Relaxed structures: SnHfGe2O7

In SnHfGe2O7, a fraction x of the Ge atoms was replaced by Si. Every composition used one cell of 11 atoms with 2 of these sites, and the atoms and the lattice relaxed.

SnHfGe2O7 (C2), relaxed in optPBE-vdW (VASP):
{"group": "C2", "cell": {"a": 7.277, "b": 8.813, "c": 4.907, "beta": 100.51}, "sites": [["Ge", "4c", 0.2172, 0.6811, 0.4293], ["Hf", "2a", 0, 0.0016, 0], ["O", "2b", 0, 0.6057, 0.5], ["O", "4c", 0.124, 0.1935, 0.2513], ["O", "4c", 0.1788, 0.8491, 0.2288], ["O", "4c", 0.2046, 0.0329, 0.7659], ["Sn", "2a", 0, 0.4024, 0]]}

SnHfGe2O7 (C2), relaxed in r2SCAN+D3(BJ)-ATM (our DFT code):
{"group": "C2", "cell": {"a": 7.175, "b": 8.604, "c": 4.859, "beta": 100.3}, "sites": [["Ge", "4c", 0.2203, 0.681, 0.4328], ["Hf", "2a", 0, 0.9986, 0], ["O", "2b", 0, 0.6138, 0.5], ["O", "4c", 0.1251, 0.197, 0.2457], ["O", "4c", 0.1889, 0.8474, 0.2234], ["O", "4c", 0.1967, 0.0287, 0.7491], ["Sn", "2a", 0, 0.4022, 0]]}

SnHfSiGeO7 (P1), relaxed in PBEsol (our DFT code):
11
Lattice="3.5364 -4.3405 -0.0169 3.5595 4.3596 0.0257 -0.8753 0.0211 4.6762" pbc="T T T"
Hf 7.086 0.022 0.027
O 4.292 -2.682 1.116
O 0.957 -1.389 1.13
O 5.399 0.438 1.107
Si 4.701 1.6 2.029
O 3.202 1.028 2.461
Ge 1.529 1.58 2.7
O 2.027 -2.64 3.38
O 5.024 -1.272 3.625
O 0.787 0.251 3.562
Sn 2.747 -0.858 4.613

SnHfSiGeO7 (P1), relaxed in optPBE-vdW (VASP):
11
Lattice="3.5767 -4.3884 -0.0229 3.6027 4.4099 0.0316 -0.8856 0.0272 4.7185" pbc="T T T"
Hf 3.564 -4.375 0.001
O 4.337 -2.715 1.136
O 5.461 0.459 1.108
O 0.949 -1.403 1.151
Si 4.749 1.618 2.043
O 3.24 1.015 2.456
Ge 1.563 1.605 2.727
O 2.026 -2.678 3.403
O 5.138 -1.281 3.647
O 0.802 0.281 3.619
Sn 2.762 -0.856 4.657

SnHfSiGeO7 (P1), relaxed in r2SCAN+D3(BJ)-ATM (our DFT code):
11
Lattice="3.5302 -4.3132 -0.0033 3.5559 4.3342 0.025 -0.8655 0.013 4.6642" pbc="T T T"
Hf 3.548 4.325 0.037
O 4.326 -2.663 1.104
O 0.957 -1.401 1.117
O 5.421 0.434 1.153
Si 4.701 1.593 2.044
O 3.207 1.05 2.489
Ge 1.529 1.559 2.685
O 2.023 -2.598 3.391
O 0.762 0.23 3.5
O 4.985 -1.277 3.627
Sn 2.755 -0.869 4.625

SnHfSi2O7 (C2), relaxed in optPBE-vdW (VASP):
{"group": "C2", "cell": {"a": 7.08, "b": 8.756, "c": 4.708, "beta": 100.57}, "sites": [["Hf", "2a", 0, 0.001, 0], ["O", "2b", 0, 0.6202, 0.5], ["O", "4c", 0.1364, 0.1885, 0.2679], ["O", "4c", 0.1749, 0.8403, 0.2414], ["O", "4c", 0.2132, 0.0447, 0.7676], ["Si", "4c", 0.2096, 0.6797, 0.426], ["Sn", "2a", 0, 0.3952, 0]]}

SnHfSi2O7 (C2), relaxed in r2SCAN+D3(BJ)-ATM (our DFT code):
{"group": "C2", "cell": {"a": 7.001, "b": 8.629, "c": 4.654, "beta": 100.41}, "sites": [["Hf", "2a", 0, 0.9983, 0], ["O", "2b", 0, 0.6255, 0.5], ["O", "4c", 0.1374, 0.1918, 0.2617], ["O", "4c", 0.1821, 0.8391, 0.2374], ["O", "4c", 0.207, 0.0422, 0.7548], ["Si", "4c", 0.2118, 0.6798, 0.429], ["Sn", "2a", 0, 0.3931, 0]]}
